Magnetic moments of Mg2VAs2O9 (I4cm)

The starting structure is that of Zn2VP2O9 (I4cm), with P replaced by As, and Zn replaced by Mg.

Method
VASP relaxed the atoms and the lattice in PBE+U, with PBE PAW potentials (O, Mg, V_pv, As), a 520 eV cutoff, Gaussian smearing of 0.05 eV, U = 3.25 eV on V d and 4×4×4 k-points along the computed cell's own vectors. r2SCAN was run once at that geometry, with no U, from the same starting spins. The spins are collinear and spin–orbit coupling is left out, so no moment has an orbital part. An atom's moment is the part within a sphere round it, so the atoms' moments needn't add up to the cell's. In a test, such moments on V to Ni lay typically 0.2 to 0.4 μB from measured ordered moments. In a test, a search of spin orders like the one below ended with antiparallel spins for three in four known antiferromagnets, and with parallel ones for seven in eight ferromagnets.

Computing times, on virtual CPUs of a shared Intel Xeon server
Method | k-points | Work | Runs | Total CPU time
PBE+U (VASP) | 4×4×4 | 1 cell of 28 atoms, relaxed | 3 | 83 min
r2SCAN (VASP) | 4×4×4 | 1 cell of 28 atoms, fixed geometry | 1 | 71 min
A total includes any relaxation, mostly from another method's geometry, and further runs for band edges, spin states, other properties or references, whose cells and meshes can differ.

The PBE+U formation energy is against the pure elements, each relaxed by the same method but with no U on V. It includes the fitted corrections of Wang et al. (2021) that the Materials Project uses: −0.687 eV for each O and −1.700 eV for each V. In a test on known compounds, such values lay typically 0.05 eV per atom from measured enthalpies, and over 0.18 in one case of ten. It doesn't show whether the crystal is stable against other compounds.

Structure
The crystal is tetragonal (I4cm). Its 28-atom cell in POSCAR format:
Mg2VAs2O9
1.0
-4.6207 4.6207 4.8404
4.6207 -4.6207 4.8404
4.6207 4.6207 -4.8404
O Mg V As
18 4 2 4
Direct
0.0573 0.0573 0
0.6648 0.1648 0.3024
0.72 0.6623 0.6992
0.5208 0.463 0.3008
0.463 0.1623 0.9423
0.5573 0.5573 0
0.1623 0.22 0.6992
0.6963 0.8935 0.5
0.1648 0.8624 0.5
0.963 0.0208 0.3008
0.8935 0.3935 0.1972
0.0208 0.72 0.0577
0.22 0.5208 0.0577
0.8624 0.3624 0.6976
0.6623 0.963 0.9423
0.3624 0.6648 0.5
0.3935 0.1963 0.5
0.1963 0.6963 0.8028
0.855 0.1198 0.5
0.1198 0.6198 0.2648
0.355 0.855 0.7352
0.6198 0.355 0.5
0.39 0.39 0
0.89 0.89 0
0.0784 0.5784 0.8895
0.5784 0.689 0.5
0.189 0.0784 0.5
0.689 0.189 0.1105

Spin moments in μB, in the same order of atoms:
PBE+U: −0.14 0.00 0.00 0.00 0.00 −0.14 0.00 0.00 0.00 0.00 0.00 0.00 0.00 0.00 0.00 0.00 0.00 0.00 0.00 0.00 0.00 0.00 1.09 1.09 0.01 0.01 0.01 0.01
r2SCAN: −0.16 0.00 0.00 0.00 0.00 −0.16 0.00 0.00 0.00 0.00 0.00 0.00 0.00 0.00 0.00 0.00 0.00 0.00 0.00 0.00 0.00 0.00 1.08 1.08 0.01 0.01 0.01 0.01

Results
Net spin moment of the 28-atom cell: PBE+U gives 2.00 μB, r2SCAN gives 2.00 μB
Formation energy: PBE+U gives −2.312 eV/atom
Volume: PBE+U gives 14.76 Å³ per atom

In PBE+U the state given has parallel spins, and a gap at the computed k-points. Its spins started with sizes of 3 μB on V. The crystal was first relaxed from a start with parallel spins, and one other pattern of signs was then tried at that geometry. The first state is the one given. The other had antiparallel spins that cancel, and lay within 1 meV per atom of V of it, above or below. So small a difference leaves the true order open. The relaxation kept the symmetry of the atoms and their starting spins. Any distortions of under 0.02 Å were then averaged out.